Relaxed structures: BaAg2HfTeS2Se

In BaAg2HfTeS2Se, every Hf atom was replaced by Si, V, Ge or Zr. Each began in the structure of BaAg2HfTeS2Se, and the atoms and the lattice relaxed within its symmetry.

BaAg2VTeS2Se (P1), held on the lattice of BaAg2HfTeS2Se, spin-polarized, relaxed in PBEsol (VASP):
8
Lattice="6.7329 -0.1157 0.3305 -1.3428 6.3922 -0.4029 -2.1737 -3.5923 5.0624" pbc="T T T"
Ag 2.634 1.527 0.203
S 5.103 1.358 0.943
S 1.54 2.447 2.27
V -0.698 2.469 2.372
Te -0.228 -1.496 2.683
Ba 3.119 -0.539 2.964
Ag 3.306 3.088 4.089
Se -1.499 1.546 4.384
